Relaxed structures: Ta5NbN6

In Ta5NbN6 at 6 GPa, every Nb atom was replaced by Ru or W. Each began in the structure of Ta5NbN6, and the atoms and the lattice relaxed at 6 GPa within its symmetry.

Ta5RuN6 (R3), at 6 GPa, relaxed in PBEsol (VASP):
{"group": "R3", "cell": {"a": 5.361, "c": 17.842}, "sites": [["N", "3a", 0, 0, 0.123], ["N", "3a", 0, 0, 0.4516], ["N", "3a", 0, 0, 0.7811], ["N", "9b", 0.0017, 0.6439, 0.6206], ["Ru", "3a", 0, 0, 0.6642], ["Ta", "3a", 0, 0, 0.0121], ["Ta", "3a", 0, 0, 0.343], ["Ta", "9b", 0.0098, 0.674, 0.511]]}

Ta5WN6 (R3), at 6 GPa, relaxed in PBEsol (VASP):
{"group": "R3", "cell": {"a": 5.305, "c": 18.239}, "sites": [["N", "3a", 0, 0, 0.1173], ["N", "3a", 0, 0, 0.4524], ["N", "3a", 0, 0, 0.7846], ["N", "9b", 0.0097, 0.6686, 0.2841], ["Ta", "3a", 0, 0, 0.0091], ["Ta", "3a", 0, 0, 0.3441], ["Ta", "9b", 0.0001, 0.665, 0.5102], ["W", "3a", 0, 0, 0.6797]]}
